Relaxed structures: Li2TaNbO6

One point defect at a time was put into Li2TaNbO6: Li vacancy (site 1 of 2); Nb vacancy; Li-on-Ta antisite. The perfect cell has 40 atoms. Its lattice was held, and the atoms relaxed.

A neutral Li vacancy (site 1 of 2) in Li2TaNbO6 (R3), 40-atom cell, spin-polarized, relaxed in r2SCAN:
{"group": "R3", "cell": {"a": 10.272, "c": 13.84}, "sites": [["Li", "3a", 0, 0, 0.2203], ["Li", "9b", 0.1677, 0.8323, 0.0501], ["Li", "9b", 0.1689, 0.3394, 0.5475], ["Nb", "3a", 0, 0, 0.9981], ["Nb", "9b", 0.1692, 0.8288, 0.3321], ["O", "9b", 0.022, 0.3528, 0.9328], ["O", "9b", 0.0227, 0.6682, 0.4311], ["O", "9b", 0.0232, 0.1684, 0.4296], ["O", "9b", 0.025, 0.8527, 0.9318], ["O", "9b", 0.1386, 0.4612, 0.4358], ["O", "9b", 0.1486, 0.6727, 0.9336], ["O", "9b", 0.1595, 0.0156, 0.0995], ["O", "9b", 0.1639, 0.1499, 0.5938], ["Ta", "3a", 0, 0, 0.5026], ["Ta", "9b", 0.1685, 0.3375, 0.8341]]}
